Relaxed structures: ZrTiI8

Biaxial strain was applied to ZrTiI8 in the (100) plane. Positive strain is tensile. Indices refer to the conventional cell of the ordered crystal (C2). The atoms and the rest of the lattice relaxed, so that the only stress is the imposed one.

ZrTiI8 (C2), relaxed in r2SCAN+D3(BJ) (VASP):
{"group": "C2", "cell": {"a": 13.534, "b": 8.277, "c": 7.021, "beta": 90.48}, "sites": [["I", "4c", 0.1166, 0.6169, 0.6802], ["I", "4c", 0.1171, 0.3904, 0.1662], ["I", "4c", 0.1221, 0.8633, 0.1502], ["I", "4c", 0.1312, 0.1275, 0.6484], ["Ti", "2a", 0, 0.6606, 0], ["Zr", "2b", 0, 0.3432, 0.5]]}

ZrTiI8 (C2), relaxed in LDA (GPAW):
{"group": "C2", "cell": {"a": 12.954, "b": 7.972, "c": 6.819, "beta": 90.28}, "sites": [["I", "4c", 0.1209, 0.3866, 0.1606], ["I", "4c", 0.121, 0.6209, 0.6752], ["I", "4c", 0.1254, 0.8689, 0.1557], ["I", "4c", 0.1346, 0.1215, 0.6539], ["Ti", "2a", 0, 0.6608, 0], ["Zr", "2b", 0, 0.3435, 0.5]]}

ZrTiI8 (C2), -0.5% biaxial strain in the (100) plane, relaxed in r2SCAN+D3(BJ) (VASP):
{"group": "C2", "cell": {"a": 13.558, "b": 8.234, "c": 6.986, "beta": 90.48}, "sites": [["I", "4c", 0.1166, 0.6177, 0.6793], ["I", "4c", 0.1172, 0.3896, 0.1654], ["I", "4c", 0.122, 0.8643, 0.151], ["I", "4c", 0.1313, 0.1266, 0.6493], ["Ti", "2a", 0, 0.661, 0], ["Zr", "2b", 0, 0.3426, 0.5]]}

ZrTiI8 (C2), -0.5% biaxial strain in the (100) plane, relaxed in PBE+D3(BJ) (VASP):
{"group": "C2", "cell": {"a": 13.331, "b": 8.115, "c": 6.904, "beta": 90.4}, "sites": [["I", "4c", 0.119, 0.6202, 0.6758], ["I", "4c", 0.1193, 0.387, 0.1618], ["I", "4c", 0.1235, 0.8676, 0.1555], ["I", "4c", 0.1329, 0.1233, 0.6542], ["Ti", "2a", 0, 0.6615, 0], ["Zr", "2b", 0, 0.3424, 0.5]]}

ZrTiI8 (C2), -1% biaxial strain in the (100) plane, relaxed in r2SCAN+D3(BJ) (VASP):
{"group": "C2", "cell": {"a": 13.587, "b": 8.193, "c": 6.951, "beta": 90.5}, "sites": [["I", "4c", 0.1165, 0.6183, 0.6783], ["I", "4c", 0.1172, 0.389, 0.1646], ["I", "4c", 0.122, 0.8655, 0.1519], ["I", "4c", 0.1315, 0.1256, 0.6502], ["Ti", "2a", 0, 0.6614, 0], ["Zr", "2b", 0, 0.3419, 0.5]]}

ZrTiI8 (C2), -1% biaxial strain in the (100) plane, relaxed in PBE+D3(BJ) (VASP):
{"group": "C2", "cell": {"a": 13.359, "b": 8.075, "c": 6.869, "beta": 90.41}, "sites": [["I", "4c", 0.119, 0.6209, 0.6748], ["I", "4c", 0.1194, 0.3862, 0.161], ["I", "4c", 0.1235, 0.8685, 0.1563], ["I", "4c", 0.1331, 0.1225, 0.655], ["Ti", "2a", 0, 0.6617, 0], ["Zr", "2b", 0, 0.3418, 0.5]]}

ZrTiI8 (C2), -1.5% biaxial strain in the (100) plane, relaxed in r2SCAN+D3(BJ) (VASP):
{"group": "C2", "cell": {"a": 13.615, "b": 8.151, "c": 6.916, "beta": 90.51}, "sites": [["I", "4c", 0.1165, 0.619, 0.6774], ["I", "4c", 0.1172, 0.3882, 0.1638], ["I", "4c", 0.1219, 0.8665, 0.1527], ["I", "4c", 0.1316, 0.1247, 0.6512], ["Ti", "2a", 0, 0.6618, 0], ["Zr", "2b", 0, 0.3413, 0.5]]}

ZrTiI8 (C2), -1.5% biaxial strain in the (100) plane, relaxed in PBE+D3(BJ) (VASP):
{"group": "C2", "cell": {"a": 13.388, "b": 8.034, "c": 6.835, "beta": 90.42}, "sites": [["I", "4c", 0.119, 0.6217, 0.6738], ["I", "4c", 0.1195, 0.3854, 0.1602], ["I", "4c", 0.1235, 0.8694, 0.157], ["I", "4c", 0.1333, 0.1218, 0.6558], ["Ti", "2a", 0, 0.6619, 0], ["Zr", "2b", 0, 0.3413, 0.5]]}

ZrTiI8 (C2), -1.5% biaxial strain in the (100) plane, relaxed in LDA (GPAW):
{"group": "C2", "cell": {"a": 13.058, "b": 7.855, "c": 6.716, "beta": 90.31}, "sites": [["I", "4c", 0.1207, 0.6235, 0.672], ["I", "4c", 0.1209, 0.3839, 0.158], ["I", "4c", 0.1251, 0.8714, 0.158], ["I", "4c", 0.1351, 0.1197, 0.6568], ["Ti", "2a", 0, 0.6611, 0], ["Zr", "2b", 0, 0.342, 0.5]]}

ZrTiI8 (C2), -1.5% biaxial strain in the (100) plane, other dimensions held, relaxed in r2SCAN+D3(BJ) (VASP):
{"group": "C2", "cell": {"a": 13.532, "b": 8.151, "c": 6.916, "beta": 90.47}, "sites": [["I", "4c", 0.1173, 0.6191, 0.6773], ["I", "4c", 0.1179, 0.3881, 0.1636], ["I", "4c", 0.1222, 0.8666, 0.1532], ["I", "4c", 0.1318, 0.1245, 0.6517], ["Ti", "2a", 0, 0.6617, 0], ["Zr", "2b", 0, 0.3416, 0.5]]}

ZrTiI8 (C2), -1.5% biaxial strain in the (100) plane, other dimensions held, relaxed in PBE+D3(BJ) (VASP):
{"group": "C2", "cell": {"a": 13.303, "b": 8.034, "c": 6.835, "beta": 90.38}, "sites": [["I", "4c", 0.1198, 0.6218, 0.6737], ["I", "4c", 0.1201, 0.3853, 0.1599], ["I", "4c", 0.1237, 0.8695, 0.1576], ["I", "4c", 0.1334, 0.1216, 0.6564], ["Ti", "2a", 0, 0.6617, 0], ["Zr", "2b", 0, 0.3418, 0.5]]}
